Relaxed structures: LuNi3Si2

Biaxial strain was applied to LuNi3Si2 in the (0001) plane. Positive strain is tensile. Indices refer to the conventional cell of the ordered crystal (P6/mmm). The atoms and the rest of the lattice relaxed, so that the only stress is the imposed one.

LuNi3Si2 (P6/mmm), +0.5% biaxial strain in the (0001) plane, relaxed in r2SCAN (VASP):
{"group": "P6/mmm", "cell": {"a": 5.104, "c": 3.576}, "sites": [["Lu", "1a", 0, 0, 0], ["Ni", "3g", 0, 0.5, 0.5], ["Si", "2c", "1/3", "2/3", 0]]}

LuNi3Si2 (P6/mmm), +0.5% biaxial strain in the (0001) plane, relaxed in PBEsol (GPAW):
{"group": "P6/mmm", "cell": {"a": 5.08, "c": 3.585}, "sites": [["Lu", "1a", 0, 0, 0], ["Ni", "3g", 0, 0.5, 0.5], ["Si", "2c", "1/3", "2/3", 0]]}

LuNi3Si2 (P6/mmm), +1% biaxial strain in the (0001) plane, relaxed in r2SCAN (VASP):
{"group": "P6/mmm", "cell": {"a": 5.13, "c": 3.564}, "sites": [["Lu", "1a", 0, 0, 0], ["Ni", "3g", 0, 0.5, 0.5], ["Si", "2c", "1/3", "2/3", 0]]}

LuNi3Si2 (P6/mmm), +1% biaxial strain in the (0001) plane, relaxed in PBEsol (GPAW):
{"group": "P6/mmm", "cell": {"a": 5.105, "c": 3.574}, "sites": [["Lu", "1a", 0, 0, 0], ["Ni", "3g", 0, 0.5, 0.5], ["Si", "2c", "1/3", "2/3", 0]]}

LuNi3Si2 (P6/mmm), +1.5% biaxial strain in the (0001) plane, relaxed in r2SCAN (VASP):
{"group": "P6/mmm", "cell": {"a": 5.155, "c": 3.552}, "sites": [["Lu", "1a", 0, 0, 0], ["Ni", "3g", 0, 0.5, 0.5], ["Si", "2c", "1/3", "2/3", 0]]}

LuNi3Si2 (P6/mmm), +1.5% biaxial strain in the (0001) plane, relaxed in PBEsol (GPAW):
{"group": "P6/mmm", "cell": {"a": 5.13, "c": 3.562}, "sites": [["Lu", "1a", 0, 0, 0], ["Ni", "3g", 0, 0.5, 0.5], ["Si", "2c", "1/3", "2/3", 0]]}

LuNi3Si2 (P6/mmm), +1.5% biaxial strain in the (0001) plane, other dimensions held, relaxed in r2SCAN (VASP):
{"group": "P6/mmm", "cell": {"a": 5.155, "c": 3.586}, "sites": [["Lu", "1a", 0, 0, 0], ["Ni", "3g", 0, 0.5, 0.5], ["Si", "2c", "1/3", "2/3", 0]]}

LuNi3Si2 (P6/mmm), +1.5% biaxial strain in the (0001) plane, other dimensions held, relaxed in PBEsol (GPAW):
{"group": "P6/mmm", "cell": {"a": 5.13, "c": 3.595}, "sites": [["Lu", "1a", 0, 0, 0], ["Ni", "3g", 0, 0.5, 0.5], ["Si", "2c", "1/3", "2/3", 0]]}
